Tetragonal Li2Zn2AsP from first principles

Li2Zn2AsP was built from LiZnP (F-43m) by making a 1 + 1 superlattice of P and As (001) planes.

How was it computed?
VASP relaxed the cell in PBEsol, with PBE PAW potentials (Li_sv, P, Zn, As), a 520 eV cutoff, Gaussian smearing of 0.02 eV. That geometry also served for the hybrid HSE06@PBE (GPAW). A copy was also relaxed with the machine-learned potential PET-MAD-S 1.6+D3(BJ) and r2SCAN (GPAW).

Computing times, on virtual CPUs of a shared Intel Xeon server
Method | k-points | One run
PBEsol (VASP) | 7×7×5 | not given
r2SCAN (GPAW) | 7×7×5 | 76 s on 2 CPUs
HSE06@PBE (GPAW) | 4×4×3 | 36 s on 2 CPUs
PET-MAD-S 1.6+D3(BJ) | n/a | under 1 s on 1 CPU
One run is the wall time to compute the 6-atom cell from scratch, at fixed geometry with those k-points, plus any analysis of its bands, orbitals and charges, which differs between methods.

The formation energy's elemental references include orthorhombic P.

Where are the atoms?
{"space_group": "P-4m2 (No. 115)", "abc_angstrom": [4.083, 4.083, 5.783], "angles": [90, 90, 90], "sites": [["Li", "2g", 0, 0.5, 0.2545], ["As", "1a", 0, 0, 0], ["P", "1c", 0.5, 0.5, 0.5], ["Zn", "2g", 0.5, 0, 0.258]]}

What is known of its stability?
At 0 K, PBEsol finds no imaginary vibration at the zone centre.

What does the calculation predict?
Property | Method and value
Band gap (eV) | PBEsol gives 0.84, HSE06@PBE gives 1.57, r2SCAN gives 1.30
Formation energy (eV/atom) | PBEsol gives −0.522, PET-MAD-S 1.6+D3(BJ) gives −0.666
Volume per atom (Å³) | PBEsol gives 16.07, PET-MAD-S 1.6+D3(BJ) gives 15.89, r2SCAN gives 16.31
Bulk modulus (GPa) | PBEsol gives 65, PET-MAD-S 1.6+D3(BJ) gives 65
Harmonic-mean electron mass (m_e) | PBEsol gives 0.290
Harmonic-mean hole mass (m_e) | PBEsol gives 0.18
Shear modulus (GPa) | PBEsol gives 49, PET-MAD-S 1.6+D3(BJ) gives 53

In PBEsol the gap is indirect; the valence edge is mainly As p and P p; the conduction edge is mainly Zn p and As s.